Monoclinic MgCd3NiO5 from first principles

MgCd3NiO5 was derived from Mg4NiO5 (C2/m) by replacing 75% of the Mg by Cd in an ordered pattern.

How was it computed?
r2SCAN: meta-GGA DFT, gave the structure
HSE06: hybrid DFT, at the r2SCAN geometry
PBEsol: plane-wave DFT, relaxed for itself

Computing times, on virtual CPUs of a shared AMD EPYC server
Method | k-points | One run
r2SCAN | 12×12×12 | 5.8 min on 16 CPUs
PBEsol | 12×12×12 | 7.3 min on 6 CPUs
HSE06 | 6×6×6 | 2.1 min on 8 CPUs
PBEsol+DMFT (w2dynamics) | 12×12×12 | not given
One run is the wall time to compute the 10-atom cell from scratch, at fixed geometry with those k-points, plus any analysis of its bands, orbitals and charges, which differs between methods. DMFT's k-points and times are for primitive cells, which can have fewer atoms, and one run covers its bands and all the iterations of its loop.

Bulk MgCd3NiO5 was computed with parallel spins. At its relaxed geometry under PBEsol, the lower of two antiparallel starts ends within 15 meV per magnetic atom, so the true order is left open.

What does the calculation predict?
Property | Method and value
Band gap (eV) | r2SCAN gives 0.58, HSE06 gives 1.73, PBEsol gives 0.00
Formation energy (eV/atom) | r2SCAN gives −1.506, PBEsol gives −1.246
Spin moment per atom (μB) | r2SCAN gives 0.20, HSE06 gives 0.20, PBEsol gives 0.20
Volume per atom (Å³) | r2SCAN gives 11.51, PBEsol gives 11.41

In r2SCAN the valence edge is mainly O p and Ni d; the conduction edge is mainly Cd s and O s. Dynamical mean-field theory (PBEsol+DMFT in w2dynamics; U = 8.9 eV and J = 0.93 eV on Ni d; a static U of 8 eV on O p) describes the paramagnet at 600 K. Such results depend on U and J, and a gap is typically 0.6 eV off. The paramagnet is an insulator, whose gap is set by a wide band with few states. It has a gap of about 2.0 eV and unscreened d moments of up to 1.9 μB.

What is known of its stability?
At 0 K, r2SCAN finds no imaginary vibration at the zone centre. Its r2SCAN energy of mixing from Mg4NiO5 and Cd4NiO5 in the C2/m structure is +34 meV/atom.

Where are the atoms?
The crystal is monoclinic (Cm). Its primitive cell in extended XYZ format, in Å:
10
Lattice="0 -3.1616 0 -5.3461 1.5808 -0.0074 -1.472 1.5808 -6.8136" pbc="T T T"
O -3.251 -1.581 -3.497
O -6.014 0 -4.804
O -0.987 0 -2.078
O -2.748 0 -6.121
O -4.063 0 -0.586
Cd -2.428 -1.581 -1.326
Cd -4.398 1.581 -5.452
Cd -4.844 0 -2.736
Mg -1.929 0 -4.148
Ni -1.491 -1.581 -6.758